Trigonal AuSbTeSe from first principles

AuSbTeSe was modelled from AuBiSSe (R3m; itself made from PbS by substitution) by replacing S by Te, then replacing Bi by Sb.

How was it computed?
VASP relaxed the cell in r2SCAN, with PBE PAW potentials (Se, Sb, Te, Au), a 450 eV cutoff, Gaussian smearing of 0.1 eV. A copy was also relaxed with PBEsol (VASP) and the machine-learned potential PET-OMAD-S.

Computing times, on virtual CPUs of a shared server
Method | k-points | One run
r2SCAN (VASP) | 10×10×10 | not given
r2SCAN (GPAW) | 10×10×10 | 9.3 min on 8 CPUs
PBEsol (VASP) | 10×10×10 | not given
LAK (VASP) | 10×10×10 | not given
PET-OMAD-S | n/a | under 1 s on 1 CPU
One run is the wall time to compute the 4-atom cell from scratch, at fixed geometry with those k-points, plus any analysis of its bands, orbitals and charges, which differs between methods.

A machine-learned potential finds that this structure, once disturbed, distorts and gains at least 44 meV per atom. The density of states is a broadened average over interpolated bands, and can be 20% or more from the value at the Fermi level itself. The Fermi velocity is from interpolated bands, which at times puts it 10 to 20% too low.

Where are the atoms?
The crystal is trigonal (R3m). Its primitive cell in extended XYZ format, in Å:
4
Lattice="-4.1997 0 0 2.0999 -3.6371 0 2.0999 1.2124 6.5998" pbc="T T T"
Te 0 0 4.822
Se 0 -2.425 1.739
Au -2.1 -1.212 3.241
Sb 0 0 0.098

What does the calculation predict?
Formation energy (eV/atom): r2SCAN gives −0.047, PBEsol gives −0.073, PET-OMAD-S gives −0.076
Volume per atom (Å³): r2SCAN gives 25.20, PBEsol gives 24.31, PET-OMAD-S gives 24.22
Bulk modulus (GPa): PET-OMAD-S gives 77
Density of states at E_F (states/eV per atom): r2SCAN gives 0.31, PBEsol gives 0.33
Mean Fermi velocity (10⁵ m/s): r2SCAN gives 8.9, PBEsol gives 9.2

It has no band gap in r2SCAN.

What is known of its stability?
At 0 K, PET-OMAD-S finds it unstable, with imaginary vibration in a supercell of 32 atoms (down to 38i cm⁻¹).